Tetragonal KYZn6P5 from first principles

KYZn6P5 was built from NaYZn6P5 (I4mm; itself made from Sr2Cu6P5 by substitution) by replacing Na by K.

Method
We optimised the atoms and lattice with plane-wave PBE in VASP, keeping the symmetry. For comparison we relaxed it with the machine-learned potential SevenNet-0.

Computing times, on virtual CPUs of a shared server
Method | k-points | One run
PBE (VASP) | 8×8×8 | 2.6 min on 8 CPUs
SevenNet-0 | n/a | under 1 s on 1 CPU
One run is the wall time to compute the 13-atom cell from scratch, at fixed geometry with those k-points, plus any analysis of its bands, orbitals and charges, which differs between methods.

A machine-learned potential finds that this structure, once disturbed, distorts and gains at least 53 meV per atom. The density of states is a broadened average over interpolated bands, and can be 20% or more from the value at the Fermi level itself. The orbitals' densities at the program's own Fermi level add up to more than the PBE density of states. Two such values in three are over 10% too low, and some by half. The formation energy's elemental references include orthorhombic P.

Structure
The crystal is tetragonal, I4mm (No. 107), with a = 3.913 Å, c = 33.064 Å. Its sites are K 2a (0, 0, 0.6532); P 2a (0, 0, 0.4945), 2a (0, 0, 0.0873), 2a (0, 0, 0.8991), 2a (0, 0, 0.2140), 2a (0, 0, 0.8081); Zn 4b (0, 1/2, 0.0464), 4b (0, 1/2, 0.4455), 4b (0, 1/2, 0.2563); Y 2a (0, 0, 0.3475).

Stability
At 0 K, SevenNet-0 finds it unstable, with imaginary vibration at the zone centre (down to 52i cm⁻¹).

Properties
Property | Method and value
Formation energy (eV/atom) | PBE gives −0.342, SevenNet-0 gives −0.394
Volume per atom (Å³) | PBE gives 19.47, SevenNet-0 gives 19.98
Density of states within 0.4 eV of E_F (states/eV per atom) | PBE gives 0.22

It has no band gap in PBE.